Ta3NbIr2Al6 (P3m1)

Ta3NbIr2Al6 was built from Ta2IrAl3 (P63/mmc) by replacing 25% of the Ta by Nb in an ordered pattern.

VASP relaxed the cell in r2SCAN, with PBE PAW potentials (Al, Nb_sv, Ta_pv, Ir), a 450 eV cutoff, Gaussian smearing of 0.1 eV. A copy was also relaxed with PBEsol (VASP), the machine-learned potential PET-OMat-S and BEEF-vdW (VASP).

Computing times, on virtual CPUs of a shared Intel Xeon server
Method | k-points | One run
r2SCAN (VASP) | 8×8×4 | not given
PBEsol (VASP) | 8×8×4 | not given
BEEF-vdW (VASP) | 8×8×4 | not given
PET-OMat-S | n/a | under 1 s on 1 CPU
PBEsol+DMFT (w2dynamics) | 8×8×4 | 16 min on 8 CPUs
One run is the wall time to compute the 12-atom cell from scratch, at fixed geometry with those k-points, plus any analysis of its bands, orbitals and charges, which differs between methods. DMFT's k-points and times are for primitive cells, which can have fewer atoms, and one run covers its bands and all the iterations of its loop.

BEEF-vdW is a GGA with nonlocal correlation for dispersion forces, fitted with surface chemistry in mind. The density of states is a broadened average over interpolated bands, and can be 20% or more from the value at the Fermi level itself.

Method | Formation energy (eV/atom) | Volume per atom (Å³) | Bulk modulus (GPa) | Density of states within 0.4 eV of E_F (states/eV per atom)
r2SCAN | −0.675 | 15.30 | n/a | 0.50
PBEsol | −0.579 | 15.17 | n/a | 0.53
PET-OMat-S | −0.568 | 15.56 | 171 | n/a
BEEF-vdW | −0.593 | 15.56 | n/a | 0.55

It has no band gap in r2SCAN, and the states at the Fermi level are mainly Ta d and Ir d. Dynamical mean-field theory (PBEsol+DMFT in w2dynamics; U = 3 eV and J = 0.48 eV on Nb d) describes the paramagnet at 600 K. Such results depend on U and J. The paramagnet is a Fermi liquid. It has a mass enhancement of 1.0 and no large unscreened d moment.

At 0 K, PET-OMat-S finds no imaginary vibration in a supercell of 48 atoms.

Trigonal, P3m1 (No. 156), with a = 5.140 Å, c = 8.025 Å
Al 3d (0.3392, 0.1696, 0.250), 3d (0.1696, 0.3392, 3/4)
Nb 1b (1/3, 2/3, 0.073)
Ta 1c (2/3, 1/3, 0.929), 1c (2/3, 1/3, 0.571), 1b (1/3, 2/3, 0.429)
Ir 1a (0, 0, 0.000), 1a (0, 0, 0.500)